Relaxed structures: Fe2Co4Si3Ge

A uniaxial stress strained Fe2Co4Si3Ge along [001]. Positive strain is tensile. Indices refer to the conventional cell of the ordered crystal (Pmm2). The atoms and the rest of the lattice relaxed, so that the only stress is the imposed one.

Fe2Co4Si3Ge (Pmm2), spin-polarized, relaxed in PBEsol (GPAW):
{"group": "Pmm2", "cell": {"a": 3.73, "b": 4.827, "c": 6.507}, "sites": [["Co", "1c", 0.5, 0, 0.1693], ["Co", "1d", 0.5, 0.5, 0.834], ["Co", "2h", 0.5, 0.2468, 0.4978], ["Fe", "2g", 0, 0.2492, 0.003], ["Ge", "1b", 0, 0.5, 0.618], ["Si", "1a", 0, 0, 0.3761], ["Si", "1c", 0.5, 0, 0.8096], ["Si", "1d", 0.5, 0.5, 0.1915]]}

Fe2Co4Si3Ge (Pmm2), -2% uniaxial strain along [001], spin-polarized, relaxed in PBEsol (GPAW):
{"group": "Pmm2", "cell": {"a": 3.754, "b": 4.846, "c": 6.377}, "sites": [["Co", "1c", 0.5, 0, 0.1682], ["Co", "1d", 0.5, 0.5, 0.8347], ["Co", "2h", 0.5, 0.2468, 0.4981], ["Fe", "2g", 0, 0.2492, 0.003], ["Ge", "1b", 0, 0.5, 0.6173], ["Si", "1a", 0, 0, 0.3765], ["Si", "1c", 0.5, 0, 0.8096], ["Si", "1d", 0.5, 0.5, 0.1913]]}

Fe2Co4Si3Ge (Pmm2), -1% uniaxial strain along [001], spin-polarized, relaxed in PBEsol (GPAW):
{"group": "Pmm2", "cell": {"a": 3.742, "b": 4.836, "c": 6.442}, "sites": [["Co", "1c", 0.5, 0, 0.1687], ["Co", "1d", 0.5, 0.5, 0.8343], ["Co", "2h", 0.5, 0.2468, 0.498], ["Fe", "2g", 0, 0.2492, 0.003], ["Ge", "1b", 0, 0.5, 0.6177], ["Si", "1a", 0, 0, 0.3763], ["Si", "1c", 0.5, 0, 0.8096], ["Si", "1d", 0.5, 0.5, 0.1914]]}

Fe2Co4Si3Ge (Pmm2), +1% uniaxial strain along [001], spin-polarized, relaxed in PBEsol (GPAW):
{"group": "Pmm2", "cell": {"a": 3.717, "b": 4.819, "c": 6.572}, "sites": [["Co", "1c", 0.5, 0, 0.1698], ["Co", "1d", 0.5, 0.5, 0.8336], ["Co", "2h", 0.5, 0.2468, 0.4977], ["Fe", "2g", 0, 0.2492, 0.003], ["Ge", "1b", 0, 0.5, 0.6183], ["Si", "1a", 0, 0, 0.3759], ["Si", "1c", 0.5, 0, 0.8095], ["Si", "1d", 0.5, 0.5, 0.1916]]}

Fe2Co4Si3Ge (Pmm2), +2% uniaxial strain along [001], spin-polarized, relaxed in PBEsol (GPAW):
{"group": "Pmm2", "cell": {"a": 3.705, "b": 4.811, "c": 6.637}, "sites": [["Co", "1c", 0.5, 0, 0.1705], ["Co", "1d", 0.5, 0.5, 0.8331], ["Co", "2h", 0.5, 0.2468, 0.4975], ["Fe", "2g", 0, 0.2492, 0.003], ["Ge", "1b", 0, 0.5, 0.6186], ["Si", "1a", 0, 0, 0.3757], ["Si", "1c", 0.5, 0, 0.8094], ["Si", "1d", 0.5, 0.5, 0.1918]]}

Fe2Co4Si3Ge (Pmm2), +2% uniaxial strain along [001], other dimensions held, spin-polarized, relaxed in PBEsol (GPAW):
{"group": "Pmm2", "cell": {"a": 3.73, "b": 4.827, "c": 6.637}, "sites": [["Co", "1c", 0.5, 0, 0.1704], ["Co", "1d", 0.5, 0.5, 0.8331], ["Co", "2h", 0.5, 0.2468, 0.4975], ["Fe", "2g", 0, 0.2492, 0.0031], ["Ge", "1b", 0, 0.5, 0.6185], ["Si", "1a", 0, 0, 0.3757], ["Si", "1c", 0.5, 0, 0.8097], ["Si", "1d", 0.5, 0.5, 0.1914]]}
